Relaxed structures: Ag5Al

A uniaxial stress strained Ag5Al along [100]. Positive strain is tensile. Indices refer to the conventional cell of the ordered crystal (P4/mmm). On the cubic axes of the simpler crystal in which Al and Ag aren't told apart, [100] is of the type <110>. The atoms and the rest of the lattice relaxed, so that the only stress is the imposed one.

Ag5Al (P4/mmm), relaxed in LDA (VASP):
{"group": "P4/mmm", "cell": {"a": 2.866, "c": 11.576}, "sites": [["Ag", "1a", 0, 0, 0], ["Ag", "2g", 0, 0, 0.3434], ["Ag", "2h", 0.5, 0.5, 0.1694], ["Al", "1d", 0.5, 0.5, 0.5]]}

Ag5Al (P4/mmm), relaxed in HSE06 (our DFT code):
{"group": "P4/mmm", "cell": {"a": 2.97, "c": 11.741}, "sites": [["Ag", "1a", 0, 0, 0], ["Ag", "2g", 0, 0, 0.3459], ["Ag", "2h", 0.5, 0.5, 0.171], ["Al", "1d", 0.5, 0.5, 0.5]]}

Ag5Al (P4/mmm), relaxed in vdW-DF-C09 (SIESTA):
{"group": "P4/mmm", "cell": {"a": 2.961, "c": 11.353}, "sites": [["Ag", "1a", 0, 0, 0], ["Ag", "2g", 0, 0, 0.3431], ["Ag", "2h", 0.5, 0.5, 0.1699], ["Al", "1d", 0.5, 0.5, 0.5]]}

Ag5Al (P4/mmm), -1.5% uniaxial strain along [100], relaxed in r2SCAN (our DFT code):
{"group": "Pmmm", "cell": {"a": 2.87, "b": 2.925, "c": 12.034}, "sites": [["Ag", "1a", 0, 0, 0], ["Ag", "2q", 0, 0, 0.3448], ["Ag", "2t", 0.5, 0.5, 0.1703], ["Al", "1h", 0.5, 0.5, 0.5]]}

Ag5Al (P4/mmm), -1.5% uniaxial strain along [100], relaxed in PBEsol (our DFT code):
{"group": "Pmmm", "cell": {"a": 2.849, "b": 2.9, "c": 11.864}, "sites": [["Ag", "1a", 0, 0, 0], ["Ag", "2q", 0, 0, 0.344], ["Ag", "2t", 0.5, 0.5, 0.1697], ["Al", "1h", 0.5, 0.5, 0.5]]}

Ag5Al (P4/mmm), -1.5% uniaxial strain along [100], relaxed in LDA (VASP):
{"group": "Pmmm", "cell": {"a": 2.823, "b": 2.868, "c": 11.699}, "sites": [["Ag", "1a", 0, 0, 0], ["Ag", "2q", 0, 0, 0.3432], ["Ag", "2t", 0.5, 0.5, 0.1693], ["Al", "1h", 0.5, 0.5, 0.5]]}

Ag5Al (P4/mmm), -1.5% uniaxial strain along [100], relaxed in HSE06 (our DFT code):
{"group": "Pmmm", "cell": {"a": 2.925, "b": 2.971, "c": 11.84}, "sites": [["Ag", "1a", 0, 0, 0], ["Ag", "2q", 0, 0, 0.3457], ["Ag", "2t", 0.5, 0.5, 0.1708], ["Al", "1h", 0.5, 0.5, 0.5]]}

Ag5Al (P4/mmm), -0.75% uniaxial strain along [100], relaxed in r2SCAN (our DFT code):
{"group": "Pmmm", "cell": {"a": 2.891, "b": 2.919, "c": 11.996}, "sites": [["Ag", "1a", 0, 0, 0], ["Ag", "2q", 0, 0, 0.3449], ["Ag", "2t", 0.5, 0.5, 0.1703], ["Al", "1h", 0.5, 0.5, 0.5]]}

Ag5Al (P4/mmm), -0.75% uniaxial strain along [100], relaxed in PBEsol (our DFT code):
{"group": "Pmmm", "cell": {"a": 2.87, "b": 2.896, "c": 11.819}, "sites": [["Ag", "1a", 0, 0, 0], ["Ag", "2q", 0, 0, 0.344], ["Ag", "2t", 0.5, 0.5, 0.1697], ["Al", "1h", 0.5, 0.5, 0.5]]}

Ag5Al (P4/mmm), -0.75% uniaxial strain along [100], relaxed in LDA (VASP):
{"group": "Pmmm", "cell": {"a": 2.845, "b": 2.866, "c": 11.643}, "sites": [["Ag", "1a", 0, 0, 0], ["Ag", "2q", 0, 0, 0.3433], ["Ag", "2t", 0.5, 0.5, 0.1693], ["Al", "1h", 0.5, 0.5, 0.5]]}

Ag5Al (P4/mmm), -0.75% uniaxial strain along [100], relaxed in HSE06 (our DFT code):
{"group": "Pmmm", "cell": {"a": 2.947, "b": 2.971, "c": 11.787}, "sites": [["Ag", "1a", 0, 0, 0], ["Ag", "2q", 0, 0, 0.3458], ["Ag", "2t", 0.5, 0.5, 0.1709], ["Al", "1h", 0.5, 0.5, 0.5]]}

Ag5Al (P4/mmm), +0.75% uniaxial strain along [100], relaxed in r2SCAN (our DFT code):
{"group": "Pmmm", "cell": {"a": 2.91, "b": 2.935, "c": 11.903}, "sites": [["Ag", "1a", 0, 0, 0], ["Ag", "2q", 0, 0, 0.345], ["Ag", "2t", 0.5, 0.5, 0.1703], ["Al", "1h", 0.5, 0.5, 0.5]]}

Ag5Al (P4/mmm), +0.75% uniaxial strain along [100], relaxed in PBEsol (our DFT code):
{"group": "Pmmm", "cell": {"a": 2.893, "b": 2.914, "c": 11.696}, "sites": [["Ag", "1a", 0, 0, 0], ["Ag", "2q", 0, 0, 0.3442], ["Ag", "2t", 0.5, 0.5, 0.1698], ["Al", "1h", 0.5, 0.5, 0.5]]}

Ag5Al (P4/mmm), +0.75% uniaxial strain along [100], relaxed in LDA (VASP):
{"group": "Pmmm", "cell": {"a": 2.872, "b": 2.888, "c": 11.472}, "sites": [["Ag", "1a", 0, 0, 0], ["Ag", "2q", 0, 0, 0.3436], ["Ag", "2t", 0.5, 0.5, 0.1694], ["Al", "1h", 0.5, 0.5, 0.5]]}

Ag5Al (P4/mmm), +0.75% uniaxial strain along [100], relaxed in HSE06 (our DFT code):
{"group": "Pmmm", "cell": {"a": 2.969, "b": 2.992, "c": 11.694}, "sites": [["Ag", "1a", 0, 0, 0], ["Ag", "2q", 0, 0, 0.346], ["Ag", "2t", 0.5, 0.5, 0.171], ["Al", "1h", 0.5, 0.5, 0.5]]}

Ag5Al (P4/mmm), +1.5% uniaxial strain along [100], relaxed in r2SCAN (our DFT code):
{"group": "Pmmm", "cell": {"a": 2.919, "b": 2.957, "c": 11.786}, "sites": [["Ag", "1a", 0, 0, 0], ["Ag", "2q", 0, 0, 0.3454], ["Ag", "2t", 0.5, 0.5, 0.1705], ["Al", "1h", 0.5, 0.5, 0.5]]}

Ag5Al (P4/mmm), +1.5% uniaxial strain along [100], relaxed in PBEsol (our DFT code):
{"group": "Pmmm", "cell": {"a": 2.911, "b": 2.935, "c": 11.536}, "sites": [["Ag", "1a", 0, 0, 0], ["Ag", "2q", 0, 0, 0.3446], ["Ag", "2t", 0.5, 0.5, 0.17], ["Al", "1h", 0.5, 0.5, 0.5]]}

Ag5Al (P4/mmm), +1.5% uniaxial strain along [100], relaxed in LDA (VASP):
{"group": "Pmmm", "cell": {"a": 2.892, "b": 2.909, "c": 11.307}, "sites": [["Ag", "1a", 0, 0, 0], ["Ag", "2q", 0, 0, 0.344], ["Ag", "2t", 0.5, 0.5, 0.1696], ["Al", "1h", 0.5, 0.5, 0.5]]}

Ag5Al (P4/mmm), +1.5% uniaxial strain along [100], relaxed in HSE06 (our DFT code):
{"group": "Pmmm", "cell": {"a": 2.968, "b": 3.014, "c": 11.646}, "sites": [["Ag", "1a", 0, 0, 0], ["Ag", "2q", 0, 0, 0.3461], ["Ag", "2t", 0.5, 0.5, 0.171], ["Al", "1h", 0.5, 0.5, 0.5]]}

Ag5Al (P4/mmm), +1.5% uniaxial strain along [100], relaxed in vdW-DF-C09 (SIESTA):
{"group": "Pmmm", "cell": {"a": 2.974, "b": 3.005, "c": 11.159}, "sites": [["Ag", "1a", 0, 0, 0], ["Ag", "2q", 0, 0, 0.3435], ["Ag", "2t", 0.5, 0.5, 0.1701], ["Al", "1h", 0.5, 0.5, 0.5]]}

Ag5Al (P4/mmm), +1.5% uniaxial strain along [100], other dimensions held, relaxed in r2SCAN (our DFT code):
{"group": "Pmmm", "cell": {"a": 2.913, "b": 2.957, "c": 11.955}, "sites": [["Ag", "1a", 0, 0, 0], ["Ag", "2q", 0, 0, 0.3451], ["Ag", "2t", 0.5, 0.5, 0.1703], ["Al", "1h", 0.5, 0.5, 0.5]]}

Ag5Al (P4/mmm), +1.5% uniaxial strain along [100], other dimensions held, relaxed in PBEsol (our DFT code):
{"group": "Pmmm", "cell": {"a": 2.892, "b": 2.935, "c": 11.772}, "sites": [["Ag", "1a", 0, 0, 0], ["Ag", "2q", 0, 0, 0.3442], ["Ag", "2t", 0.5, 0.5, 0.1698], ["Al", "1h", 0.5, 0.5, 0.5]]}

Ag5Al (P4/mmm), +1.5% uniaxial strain along [100], other dimensions held, relaxed in LDA (VASP):
{"group": "Pmmm", "cell": {"a": 2.866, "b": 2.909, "c": 11.57}, "sites": [["Ag", "1a", 0, 0, 0], ["Ag", "2q", 0, 0, 0.3434], ["Ag", "2t", 0.5, 0.5, 0.1693], ["Al", "1h", 0.5, 0.5, 0.5]]}

Ag5Al (P4/mmm), +1.5% uniaxial strain along [100], other dimensions held, relaxed in HSE06 (our DFT code):
{"group": "Pmmm", "cell": {"a": 2.97, "b": 3.014, "c": 11.742}, "sites": [["Ag", "1a", 0, 0, 0], ["Ag", "2q", 0, 0, 0.3461], ["Ag", "2t", 0.5, 0.5, 0.171], ["Al", "1h", 0.5, 0.5, 0.5]]}
